Computed properties of Cs2SiAsP (Ima2)

Cs2SiAsP was modelled from Cs2SiP2 (Ibam) by replacing 50% of the P by As in an ordered pattern.

PBEsol: plane-wave DFT (GPAW), gave the structure
HSE06@PBE: hybrid DFT (GPAW), at the PBEsol geometry
MACE-MPA-0: machine-learned potential, relaxed for itself
PBE: plane-wave DFT (Quantum ESPRESSO), at the PBEsol geometry

Computing times, on virtual CPUs of a shared server
Method | k-points | One run
PBEsol (GPAW) | 5×5×5 | 7.8 min on 2 CPUs
PBE (Quantum ESPRESSO) | 5×5×5 | not given
HSE06@PBE (GPAW) | 3×3×3 | 4.7 min on 4 CPUs
MACE-MPA-0 | n/a | under 1 s on 1 CPU
One run is the wall time to compute the 10-atom cell from scratch, at fixed geometry with those k-points, plus any analysis of its bands, orbitals and charges, which differs between methods.

The HSE06@PBE k-mesh misses a band edge, which was reached by a step of 0.48 eV along the PBEsol bands. The formation energy's elemental references include orthorhombic P. In PBEsol, the conduction edge lies off the points of symmetry and was only roughly located, which at times puts the electron mass 10% or more off.

Property | Method and value
Band gap (eV) | PBEsol gives 1.11, HSE06@PBE gives 1.91, PBE gives 1.20
Formation energy (eV/atom) | PBEsol gives −0.503, MACE-MPA-0 gives −0.482
Volume per atom (Å³) | PBEsol gives 33.53, MACE-MPA-0 gives 34.35
Bulk modulus (GPa) | MACE-MPA-0 gives 23
Harmonic-mean electron mass (m_e) | PBEsol gives 0.548
Harmonic-mean hole mass (m_e) | PBEsol gives 0.68

In PBEsol the gap is indirect; the valence edge is mainly As p and P p.

At 0 K, MACE-MPA-0 finds no imaginary vibration in a supercell of 80 atoms.

The crystal is orthorhombic, Ima2 (No. 46), with a = 6.283 Å, b = 14.261 Å, c = 7.485 Å. Its sites are Si 4a (0, 0, 0.252); As 4b (3/4, 0.0948, 0.093); P 4b (1/4, 0.0866, 0.401); Cs 4b (1/4, 0.3514, 0.420), 4b (1/4, 0.6433, 0.084).